Relaxed structures from a DFT study of B on Te's site in MoTe2 (P63/mmc)

They can include metastable forms and reference structures, such as a clean host or a free molecule. Learned potentials proposed many of the starting structures, and made any amorphous part.

A periodic cell (BMo18Te35, charge -1), relaxed in DD-RSH-CAM:
54
Lattice="10.6266 0 0 5.3133 9.2029 0 0 0 14.1809" pbc="T T T"
Te 1.779 1.017 1.734
Te 5.315 1.021 1.738
Te 8.849 1.018 1.734
Te 3.546 4.092 1.743
Te 7.082 4.092 1.743
Te 10.627 4.096 1.734
Te 5.314 7.153 1.742
Te 8.859 7.157 1.739
Te 12.397 7.157 1.738
Mo 3.54 2.039 3.514
Mo 7.081 2.039 3.515
Mo 10.624 2.04 3.496
Mo 5.31 5.108 3.524
Mo 8.853 5.108 3.515
Mo 12.394 5.109 3.514
Mo 7.081 8.174 3.514
Mo 10.624 8.176 3.516
Mo 14.165 8.175 3.515
Te 1.766 1.025 5.282
Te 5.315 1.023 5.291
Te 8.864 1.025 5.282
Te 3.538 4.086 5.295
Te 7.09 4.086 5.294
Te 10.629 4.082 5.284
Te 5.314 7.162 5.294
Te 8.856 7.157 5.29
Te 12.4 7.156 5.292
Te 3.481 2.041 8.824
Te 7.145 2.042 8.823
Te 5.319 5.114 8.821
Te 8.888 5.057 8.815
Te 12.365 5.058 8.823
Te 7.055 8.233 8.813
Te 10.624 8.177 8.829
Te 14.198 8.233 8.821
B 10.616 2.045 9.912
Mo 1.757 1.03 10.642
Mo 8.881 1.037 10.637
Mo 5.316 1.052 10.583
Mo 3.544 4.091 10.581
Mo 7.1 4.091 10.584
Mo 10.628 4.071 10.644
Mo 8.83 7.142 10.581
Mo 12.426 7.145 10.582
Mo 5.322 7.171 10.583
Te 5.316 5.113 12.348
Te 10.623 8.174 12.32
Te 7.069 2.048 12.37
Te 10.627 2.042 12.444
Te 3.558 2.052 12.37
Te 8.845 5.124 12.375
Te 12.413 5.119 12.37
Te 7.092 8.161 12.374
Te 14.165 8.163 12.368

A periodic cell (BMo18Te35, atomic moments summing to 0.9 μB), relaxed in DD-RSH-CAM:
54
Lattice="10.6266 0 0 5.3133 9.2029 0 0 0 14.1809" pbc="T T T"
Te 1.778 1.02 1.744
Te 5.316 1.02 1.75
Te 8.853 1.02 1.745
Te 10.629 4.094 1.743
Te 5.316 7.156 1.749
Te 8.859 7.158 1.75
Te 3.548 4.092 1.75
Te 7.084 4.092 1.75
Te 12.398 7.159 1.75
Mo 3.54 2.04 3.521
Mo 7.082 2.041 3.522
Mo 10.626 2.041 3.506
Mo 5.312 5.11 3.526
Mo 8.855 5.107 3.521
Mo 12.394 5.108 3.52
Mo 7.082 8.176 3.521
Mo 10.624 8.176 3.525
Mo 14.168 8.176 3.522
Te 1.767 1.027 5.29
Te 5.315 1.024 5.296
Te 8.866 1.027 5.29
Te 3.542 4.089 5.295
Te 7.09 4.09 5.297
Te 10.63 4.082 5.291
Te 5.316 7.16 5.298
Te 8.855 7.156 5.296
Te 12.401 7.156 5.295
Te 7.136 2.027 8.812
Te 3.492 2.056 8.791
Te 5.312 5.11 8.847
Te 8.903 5.052 8.817
Te 12.385 5.062 8.787
Te 7.056 8.249 8.817
Te 10.629 8.179 8.82
Te 14.181 8.229 8.808
B 10.552 2.003 9.99
Mo 1.802 1.071 10.631
Mo 5.299 1.054 10.579
Mo 3.51 4.072 10.59
Mo 7.121 4.065 10.581
Mo 10.687 4.09 10.63
Mo 8.829 7.143 10.569
Mo 12.419 7.128 10.578
Mo 5.309 7.2 10.58
Mo 8.83 1.006 10.652
Te 5.319 5.113 12.323
Te 10.625 8.175 12.317
Te 7.049 2.044 12.392
Te 10.629 2.042 12.429
Te 3.559 2.055 12.404
Te 8.864 5.122 12.364
Te 12.417 5.119 12.407
Te 14.151 8.144 12.392
Te 7.098 8.176 12.364

A periodic cell (BMo18Te35, atomic moments summing to 0.9 μB), relaxed in r2SCAN+rVV10:
54
Lattice="10.6266 0 0 5.3133 9.2029 0 0 0 14.1809" pbc="T T T"
Te 1.776 1.021 1.721
Te 5.315 1.021 1.728
Te 8.851 1.02 1.722
Te 3.543 4.092 1.727
Te 7.081 4.094 1.728
Te 10.627 4.095 1.722
Te 5.314 7.158 1.727
Te 8.859 7.16 1.729
Te 12.399 7.158 1.726
Mo 3.535 2.041 3.521
Mo 7.08 2.041 3.521
Mo 10.62 2.041 3.505
Mo 5.304 5.111 3.525
Mo 8.851 5.108 3.521
Mo 12.39 5.109 3.522
Mo 7.077 8.177 3.522
Mo 10.623 8.176 3.525
Mo 14.164 8.178 3.522
Te 1.762 1.029 5.313
Te 5.315 1.024 5.316
Te 8.866 1.03 5.312
Te 3.539 4.089 5.318
Te 7.086 4.09 5.315
Te 10.626 4.079 5.312
Te 5.313 7.161 5.32
Te 8.855 7.157 5.316
Te 12.402 7.158 5.318
Te 3.477 2.032 8.782
Te 7.134 2.052 8.786
Te 12.35 5.048 8.799
Te 5.316 5.107 8.799
Te 8.863 5.067 8.764
Te 7.06 8.234 8.763
Te 10.623 8.172 8.787
Te 14.204 8.252 8.799
B 10.691 1.999 9.941
Mo 1.795 1.013 10.643
Mo 5.314 1.038 10.569
Mo 8.845 1.076 10.626
Mo 3.536 4.071 10.574
Mo 7.114 4.078 10.587
Mo 10.574 4.076 10.619
Mo 5.338 7.181 10.57
Mo 8.835 7.151 10.573
Mo 12.424 7.15 10.563
Te 10.63 8.166 12.339
Te 3.568 2.05 12.406
Te 7.058 2.046 12.403
Te 5.308 5.114 12.358
Te 8.839 5.129 12.41
Te 12.39 5.113 12.368
Te 7.094 8.149 12.413
Te 14.16 8.176 12.368
Te 10.622 2.044 12.452
